Crystal record: Hf2MoSi6 (I4/mmm)

Hf2MoSi6 was modelled from W2MoSi6 (I4/mmm; itself made from WSi2 by substitution) by replacing W by Hf.

Structure relaxed by r2SCAN in the program VASP. Relaxed separately: PBEsol (VASP) and the machine-learned potential MACE-MPA-0.

Computing times, on virtual CPUs of a shared Intel Xeon server
Method | k-points | One run
r2SCAN (VASP) | 9×9×9 | 5.8 min on 1 CPU
PBEsol (VASP) | 9×9×9 | 2.8 min on 1 CPU
SCAN (VASP) | 9×9×9 | 6.8 min on 1 CPU
MACE-MPA-0 | n/a | under 1 s on 1 CPU
One run is the wall time to compute the 9-atom cell from scratch, at fixed geometry with those k-points, plus any analysis of its bands, orbitals and charges, which differs between methods.

The density of states is a broadened average over interpolated bands, and can be 20% or more from the value at the Fermi level itself.

{"space_group": "I4/mmm (No. 139)", "abc_angstrom": [3.23, 3.23, 25.886], "angles": [90, 90, 90], "sites": [["Si", "4e", 0, 0, 0.1], ["Si", "4e", 0, 0, 0.228], ["Si", "4e", 0, 0, 0.4495], ["Mo", "2a", 0, 0, 0], ["Hf", "4e", 0, 0, 0.3369]]}

Property | Method and value
Formation energy (eV/atom) | r2SCAN gives −0.343, PBEsol gives −0.494, MACE-MPA-0 gives −0.406
Volume per atom (Å³) | r2SCAN gives 15.00, PBEsol gives 14.86, MACE-MPA-0 gives 14.91
Bulk modulus (GPa) | MACE-MPA-0 gives 153
Density of states at E_F (states/eV per atom) | r2SCAN gives 0.31, PBEsol gives 0.36

It has no band gap in r2SCAN, and the states at the Fermi level are mainly Hf d and Si p.

At 0 K, MACE-MPA-0 finds no imaginary vibration in a supercell of 36 atoms.